Relaxed structures: Bi

Films of Bi were cut with (11-20) or (10-11) faces. Each has the bulk's composition, and bare surfaces. The in-plane lattice was held at the bulk's, and all atoms relaxed.

The (11-20) surface of Bi (R-3m), 13.8 Å film, relaxed in PBE (GPAW):
12
Lattice="6.6552 0.0064 0 -0.351 4.8141 0 0 0 24.4628" pbc="T T F"
Bi 5.141 0.196 6.587
Bi 1.163 4.624 6.587
Bi 1.624 2.161 8.548
Bi 4.68 2.659 8.548
Bi 1.528 0.054 11.225
Bi 4.776 4.767 11.225
Bi 1.624 2.357 13.238
Bi 4.681 2.464 13.238
Bi 1.528 0.249 15.915
Bi 4.776 4.572 15.915
Bi 4.666 2.22 17.876
Bi 1.638 2.6 17.876
